Eu2SnBi3 (P63/mmc)

The starting structure is that of KSn2 (P63/mmc), with K replaced by Eu, and the Sn on one of its sites replaced by Bi.

VASP relaxed the atoms and the lattice in PBE+U, with PBE PAW potentials (Sn_d, Eu, Bi), a 520 eV cutoff, Gaussian smearing of 0.1 eV, U = 6 eV on Eu f and 5×5×3 k-points along the computed cell's own vectors. The spins are collinear and spin–orbit coupling is left out, so no moment has an orbital part. An atom's moment is the part within a sphere round it, so the atoms' moments needn't add up to the cell's. In a test, a search of spin orders like the one below ended with antiparallel spins for three in four known antiferromagnets, and with parallel ones for seven in eight ferromagnets.

Computing times, on virtual CPUs of a shared Intel Xeon server
Method | k-points | Work | Runs | Total CPU time
PBE+U (VASP) | 5×5×3 | 1 cell of 12 atoms, relaxed | 8 | 8.8 h
A total includes any relaxation, mostly from another method's geometry, and further runs for band edges, spin states, other properties or references, whose cells and meshes can differ.

A machine-learned potential finds that the relaxed structure, once disturbed, distorts and gains about 23 meV per atom or more. The PBE+U formation energy is against the pure elements, each relaxed by the same method, and has no fitted corrections. In a test on known compounds, such values lay typically 0.05 eV per atom from measured enthalpies, and over 0.18 in one case of ten. It doesn't show whether the crystal is stable against other compounds.

The crystal is hexagonal (P63/mmc). Its 12-atom cell in POSCAR format:
Eu2SnBi3
1.0
6.7932 0 0
-3.3966 5.8831 0
0 0 10.3489
Sn Eu Bi
2 4 6
Direct
0 0 0.5
0 0 0
0.3333 0.6667 0.4385
0.6667 0.3333 0.5615
0.6667 0.3333 0.9385
0.3333 0.6667 0.0615
0.8281 0.1719 0.25
0.8281 0.6562 0.25
0.3438 0.1719 0.25
0.1719 0.8281 0.75
0.1719 0.3438 0.75
0.6562 0.8281 0.75

Spin moments in μB, in the same order of atoms:
PBE+U: 0.01 0.01 6.79 6.79 6.79 6.79 −0.03 −0.03 −0.03 −0.03 −0.03 −0.03

Property | Method and value
Net spin moment of the 12-atom cell | PBE+U gives 28.87 μB
Formation energy | PBE+U gives −0.404 eV/atom
Volume | PBE+U gives 34.47 Å³ per atom

In PBE+U the state given has parallel spins, and no gap or one of under 0.1 eV. Its spins started with sizes of 7 μB on Eu. The crystal was first relaxed from a start with parallel spins, and two other patterns of signs were then tried at that geometry. The first state is the one given. The nearest other had antiparallel spins that cancel, and lay 9 meV per atom of Eu above it. So small a difference leaves the true order open. The relaxation kept the symmetry of the atoms and their starting spins. Any distortions of under 0.02 Å were then averaged out.